Relaxed structures: YAlO3

In YAlO3, a fraction x of the Y atoms was replaced by La. Every composition used one cell of 10 atoms with 2 of these sites, and the atoms and the lattice relaxed.

YAlO3 (R-3c), relaxed in MS2 (GPAW):
{"group": "R-3c", "cell": {"a": 5.267, "c": 12.635}, "sites": [["Al", "6b", 0, 0, 0], ["O", "18e", 0, 0.4244, 0.75], ["Y", "6a", 0, 0, 0.25]]}
